Computed properties of Ta2WN3 (P3m1)

This crystal was built from Nb2WN3 (P3m1; itself made from NbN by substitution) by replacing Nb by Ta.

Method
Our DFT code relaxed the cell in PBEsol, with our DFT code's soft PAW datasets, plane waves to 420 eV, Gaussian smearing of 0.1 eV. A copy was also relaxed with the machine-learned potential PET-OMat-S.

Computing times, on virtual CPUs of a shared Intel Xeon (Granite Rapids) server
Method | k-points | One run
PBEsol (our DFT code) | 12×12×2 | 2.2 min on 1 CPU
r2SCAN (our DFT code) | 12×12×2 | 64 s on 1 CPU
HSE06 (VASP) | 7×7×1 | not given
PET-OMat-S | n/a | under 1 s on 1 CPU
One run is the wall time to compute the 12-atom cell from scratch, at fixed geometry with those k-points, plus any analysis of its bands, orbitals and charges, which differs between methods.

A machine-learned potential finds that this structure, once disturbed, distorts and gains at least 101 meV per atom. The density of states is a broadened average over interpolated bands, and can be 20% or more from the value at the Fermi level itself.

Structure
The crystal is trigonal (P3m1). Its primitive cell in POSCAR format:
Ta2WN3
1.0
3.0598 0 0
-1.5299 2.6498 0
0 0 18.36
N Ta W
6 4 2
Direct
0.3333 0.6667 0.1178
0.6667 0.3333 0.2859
0.3333 0.6667 0.4528
0.6667 0.3333 0.6158
0.3333 0.6667 0.7829
0.6667 0.3333 0.9503
0.3333 0.6667 0.0109
0.6667 0.3333 0.1786
0.3333 0.6667 0.6758
0.6667 0.3333 0.8433
0.3333 0.6667 0.346
0.6667 0.3333 0.5099

Stability
At 0 K, PET-OMat-S finds it unstable, with imaginary vibration in a supercell of 48 atoms (down to 52i cm⁻¹).

Properties
Property | PBEsol | PET-OMat-S
Formation energy (eV/atom) | −0.618 | −0.529
Volume per atom (Å³) | 12.41 | 12.77
Bulk modulus (GPa) | n/a | 254
Density of states within 0.4 eV of E_F (states/eV per atom) | 0.49 | n/a

It has no band gap in PBEsol, and the states at the Fermi level are mainly W d and Ta d.